Relaxed structures: Tl3VSe4

In Tl3VSe4, every Tl atom was replaced by K, Rb or In. Each began in the structure of Tl3VSe4, and the atoms and the lattice relaxed within its symmetry.

Tl3VSe4 (I-43m), relaxed in HSE06 (our DFT code):
{"group": "I-43m", "cell": {"a": 7.871}, "sites": [["Se", "8c", 0.1662, 0.1662, 0.8338], ["Tl", "6b", 0, 0, 0.5], ["V", "2a", 0, 0, 0]]}

Tl3VSe4 (I-43m), relaxed in rVV10 (Quantum ESPRESSO):
{"group": "I-43m", "cell": {"a": 7.836}, "sites": [["Se", "8c", 0.1705, 0.1705, 0.8295], ["Tl", "6b", 0, 0, 0.5], ["V", "2a", 0, 0, 0]]}

Tl3VSe4 (I-43m), relaxed in r2SCAN+SOC (our DFT code):
{"group": "I-43m", "cell": {"a": 7.804}, "sites": [["Se", "8c", 0.1689, 0.1689, 0.8311], ["Tl", "6b", 0, 0, 0.5], ["V", "2a", 0, 0, 0]]}

Tl3VSe4 (I-43m), relaxed in TM (VASP):
{"group": "I-43m", "cell": {"a": 7.694}, "sites": [["Se", "8c", 0.1718, 0.1718, 0.8282], ["Tl", "6b", 0, 0, 0.5], ["V", "2a", 0, 0, 0]]}

Tl3VSe4 (I-43m), relaxed in LDA (CP2K):
{"group": "I-43m", "cell": {"a": 7.572}, "sites": [["Se", "8c", 0.1728, 0.1728, 0.8272], ["Tl", "6b", 0, 0, 0.5], ["V", "2a", 0, 0, 0]]}

K3VSe4 (I-43m), relaxed in PBEsol (our DFT code):
{"group": "I-43m", "cell": {"a": 7.838}, "sites": [["K", "6b", 0, 0, 0.5], ["Se", "8c", 0.1683, 0.1683, 0.8317], ["V", "2a", 0, 0, 0]]}

K3VSe4 (I-43m), relaxed in r2SCAN (our DFT code):
{"group": "I-43m", "cell": {"a": 7.939}, "sites": [["K", "6b", 0, 0, 0.5], ["Se", "8c", 0.1667, 0.1667, 0.8333], ["V", "2a", 0, 0, 0]]}

K3VSe4 (I-43m), relaxed in rVV10 (Quantum ESPRESSO):
{"group": "I-43m", "cell": {"a": 7.881}, "sites": [["K", "6b", 0, 0, 0.5], ["Se", "8c", 0.1704, 0.1704, 0.8296], ["V", "2a", 0, 0, 0]]}

K3VSe4 (I-43m), relaxed in r2SCAN+SOC (our DFT code):
{"group": "I-43m", "cell": {"a": 7.939}, "sites": [["K", "6b", 0, 0, 0.5], ["Se", "8c", 0.1667, 0.1667, 0.8333], ["V", "2a", 0, 0, 0]]}

K3VSe4 (I-43m), relaxed in TM (VASP):
{"group": "I-43m", "cell": {"a": 7.826}, "sites": [["K", "6b", 0, 0, 0.5], ["Se", "8c", 0.1696, 0.1696, 0.8304], ["V", "2a", 0, 0, 0]]}

K3VSe4 (I-43m), relaxed in LDA (CP2K):
{"group": "I-43m", "cell": {"a": 7.666}, "sites": [["K", "6b", 0, 0, 0.5], ["Se", "8c", 0.1715, 0.1715, 0.8285], ["V", "2a", 0, 0, 0]]}

Rb3VSe4 (I-43m), unstable to distortion according to a learned potential, relaxed in PBEsol (our DFT code):
{"group": "I-43m", "cell": {"a": 8.132}, "sites": [["Rb", "6b", 0, 0, 0.5], ["Se", "8c", 0.1621, 0.1621, 0.8379], ["V", "2a", 0, 0, 0]]}

Rb3VSe4 (I-43m), unstable to distortion according to a learned potential, relaxed in r2SCAN (our DFT code):
{"group": "I-43m", "cell": {"a": 8.248}, "sites": [["Rb", "6b", 0, 0, 0.5], ["Se", "8c", 0.1604, 0.1604, 0.8396], ["V", "2a", 0, 0, 0]]}

Rb3VSe4 (I-43m), unstable to distortion according to a learned potential, relaxed in rVV10 (Quantum ESPRESSO):
{"group": "I-43m", "cell": {"a": 8.17}, "sites": [["Rb", "6b", 0, 0, 0.5], ["Se", "8c", 0.1643, 0.1643, 0.8357], ["V", "2a", 0, 0, 0]]}

Rb3VSe4 (I-43m), unstable to distortion according to a learned potential, relaxed in r2SCAN+SOC (our DFT code):
{"group": "I-43m", "cell": {"a": 8.248}, "sites": [["Rb", "6b", 0, 0, 0.5], ["Se", "8c", 0.1604, 0.1604, 0.8396], ["V", "2a", 0, 0, 0]]}

Rb3VSe4 (I-43m), unstable to distortion according to a learned potential, relaxed in LDA (CP2K):
{"group": "I-43m", "cell": {"a": 7.966}, "sites": [["Rb", "6b", 0, 0, 0.5], ["Se", "8c", 0.1649, 0.1649, 0.8351], ["V", "2a", 0, 0, 0]]}

In3VSe4 (I-43m), relaxed in HSE06 (our DFT code):
{"group": "I-43m", "cell": {"a": 7.714}, "sites": [["In", "6b", 0, 0, 0.5], ["Se", "8c", 0.1694, 0.1694, 0.8306], ["V", "2a", 0, 0, 0]]}

In3VSe4 (I-43m), relaxed in PBEsol (our DFT code):
{"group": "I-43m", "cell": {"a": 7.512}, "sites": [["In", "6b", 0, 0, 0.5], ["Se", "8c", 0.1749, 0.1749, 0.8251], ["V", "2a", 0, 0, 0]]}

In3VSe4 (I-43m), relaxed in r2SCAN (our DFT code):
{"group": "I-43m", "cell": {"a": 7.676}, "sites": [["In", "6b", 0, 0, 0.5], ["Se", "8c", 0.1715, 0.1715, 0.8285], ["V", "2a", 0, 0, 0]]}

In3VSe4 (I-43m), relaxed in rVV10 (Quantum ESPRESSO):
{"group": "I-43m", "cell": {"a": 7.733}, "sites": [["In", "6b", 0, 0, 0.5], ["Se", "8c", 0.1726, 0.1726, 0.8274], ["V", "2a", 0, 0, 0]]}

In3VSe4 (I-43m), relaxed in r2SCAN+SOC (our DFT code):
{"group": "I-43m", "cell": {"a": 7.673}, "sites": [["In", "6b", 0, 0, 0.5], ["Se", "8c", 0.1716, 0.1716, 0.8284], ["V", "2a", 0, 0, 0]]}

In3VSe4 (I-43m), relaxed in TM (VASP):
{"group": "I-43m", "cell": {"a": 7.505}, "sites": [["In", "6b", 0, 0, 0.5], ["Se", "8c", 0.1761, 0.1761, 0.8239], ["V", "2a", 0, 0, 0]]}

In3VSe4 (I-43m), relaxed in LDA (CP2K):
{"group": "I-43m", "cell": {"a": 7.435}, "sites": [["In", "6b", 0, 0, 0.5], ["Se", "8c", 0.1759, 0.1759, 0.8241], ["V", "2a", 0, 0, 0]]}

K3VSe4 (I-43m), held on the lattice of Tl3VSe4, relaxed in HSE06 (our DFT code):
{"group": "I-43m", "cell": {"a": 7.871}, "sites": [["K", "6b", 0, 0, 0.5], ["Se", "8c", 0.1668, 0.1668, 0.8332], ["V", "2a", 0, 0, 0]]}

K3VSe4 (I-43m), held on the lattice of Tl3VSe4, relaxed in PBEsol (our DFT code):
{"group": "I-43m", "cell": {"a": 7.661}, "sites": [["K", "6b", 0, 0, 0.5], ["Se", "8c", 0.1718, 0.1718, 0.8282], ["V", "2a", 0, 0, 0]]}

K3VSe4 (I-43m), held on the lattice of Tl3VSe4, relaxed in r2SCAN (our DFT code):
{"group": "I-43m", "cell": {"a": 7.825}, "sites": [["K", "6b", 0, 0, 0.5], ["Se", "8c", 0.1688, 0.1688, 0.8312], ["V", "2a", 0, 0, 0]]}

K3VSe4 (I-43m), held on the lattice of Tl3VSe4, relaxed in rVV10 (Quantum ESPRESSO):
{"group": "I-43m", "cell": {"a": 7.836}, "sites": [["K", "6b", 0, 0, 0.5], ["Se", "8c", 0.1712, 0.1712, 0.8288], ["V", "2a", 0, 0, 0]]}

K3VSe4 (I-43m), held on the lattice of Tl3VSe4, relaxed in r2SCAN+SOC (our DFT code):
{"group": "I-43m", "cell": {"a": 7.805}, "sites": [["K", "6b", 0, 0, 0.5], ["Se", "8c", 0.1693, 0.1693, 0.8307], ["V", "2a", 0, 0, 0]]}

K3VSe4 (I-43m), held on the lattice of Tl3VSe4, relaxed in TM (VASP):
{"group": "I-43m", "cell": {"a": 7.694}, "sites": [["K", "6b", 0, 0, 0.5], ["Se", "8c", 0.1723, 0.1723, 0.8277], ["V", "2a", 0, 0, 0]]}

K3VSe4 (I-43m), held on the lattice of Tl3VSe4, relaxed in LDA (CP2K):
{"group": "I-43m", "cell": {"a": 7.572}, "sites": [["K", "6b", 0, 0, 0.5], ["Se", "8c", 0.1734, 0.1734, 0.8266], ["V", "2a", 0, 0, 0]]}
